Crystal record: LiLuH4 (I41/a)

LiLuH4 was derived from LiLuF4 (C2/c) by replacing F by H.

The geometry is from r2SCAN (VASP, 520 eV cutoff) under symmetry constraints. Single-point runs followed with the hybrid HSE06 (VASP). Values from PBEsol (VASP) and the machine-learned potential PET-MAD-S 1.6 follow a separate relaxation.

Computing times, on virtual CPUs of a shared Intel Xeon server
Method | k-points | One run
r2SCAN (VASP) | 7×7×7 | 3.6 min on 8 CPUs
PBEsol (VASP) | 7×7×7 | 3.4 min on 2 CPUs
DD-r2SCANH (VASP) | 4×4×4 | 14 min on 16 CPUs
HSE06 (VASP) | 3×3×3 | 5.4 min on 6 CPUs
HSE06+BSE (VASP) | 6×6×6 | 41 min on 16 CPUs
PET-MAD-S 1.6 | n/a | under 1 s on 1 CPU
One run is the wall time to compute the 12-atom cell from scratch, at fixed geometry with those k-points, plus any analysis of its bands, orbitals and charges, which differs between methods. One run of DD-r2SCANH (VASP) leaves out the run for its permittivity. Semilocal runs correct the energies, forces and stresses of HSE06 (VASP) for a coarse k-mesh, and a single run's time leaves them out. The time of a method with +BSE in its name includes its semilocal bands and screening, but not the run whose gap it borrows.

Optical values are for the mean permittivity over polarisations, from direct transitions, broadened by 0.1 eV or more, and lack excitons, local fields and phonons. They have a k-mesh of their own (10×10×10), which can leave them a few per cent off. For HSE06 they come from the transitions of r2SCAN, all moved by the difference between the direct gaps, which can jump by a few tenths of an eV where that gap changes its k-point or its bands. The onset of absorption is not the band gap. In tests on known crystals, it was typically 23% too low in PBEsol and 8% too low in r2SCAN, but 9% too high with the hybrid HSE06. In tests on transparent crystals, the index at 589 nm was typically 11% too high in PBEsol and 6% too high in r2SCAN, and 3 or 4% off with the hybrid HSE06. In tests on known crystals, the index and extinction at 193 nm were typically 0.1 off, and at times 0.6. A method whose gap is too narrow can find absorption in a crystal that is really transparent at that wavelength. The HSE06 k-mesh is coarse, which can put its gap about 0.05 eV off.

The crystal is tetragonal, I41/a (No. 88, origin choice 1), with a = 4.884 Å, c = 10.105 Å. Its sites are Li 4a (0, 0, 0); H 16f (0.294, 0.162, 0.0829); Lu 4b (0, 0, 1/2). Li has 4 H at 1.84 Å; Lu has 8 H at 2.11 to 2.12 Å.

Property | r2SCAN | HSE06 | PBEsol | PET-MAD-S 1.6
Band gap (eV) | 3.10 | 3.75 | 2.36 | n/a
Formation energy (eV/atom) | −0.562 | n/a | −0.499 | −0.537
Volume per atom (Å³) | 10.04 | n/a | 9.79 | 9.93
Onset of strong absorption (10 per μm), in eV | 3.53 | 4.15 | 2.85 | n/a
Reflectance at 589 nm (%) | 13.9 | 12.3 | 18.3 | n/a
Refractive index at 589 nm | 2.19 | 2.08 | 2.50 | n/a
Extinction coefficient at 193 nm | 0.99 | 0.99 | 1.29 | n/a
Bulk modulus (GPa) | n/a | n/a | n/a | 54
Harmonic-mean electron mass (m_e) | n/a | 0.489 | n/a | n/a
Harmonic-mean hole mass (m_e) | n/a | 0.81 | n/a | n/a

In r2SCAN the gap is indirect; the valence edge is mainly H s; the conduction edge is mainly Lu d. Excitons were added by the Bethe-Salpeter equation (HSE06+BSE, in VASP), on r2SCAN bands moved rigidly to the gap of HSE06. The equation's k-mesh and limited bands can put its refractive index 5% off, or 10% near the absorption edge. HSE06's gap is often 1 to 3 eV too narrow in a wide-gap crystal, and about 1 eV in a thin film, which puts the excitons too low by as much, and an index up to 15% too high. In HSE06+BSE, the mean refractive index at 589 nm is 2.30.

At 0 K, PET-MAD-S 1.6 finds no imaginary vibration in a supercell of 24 atoms.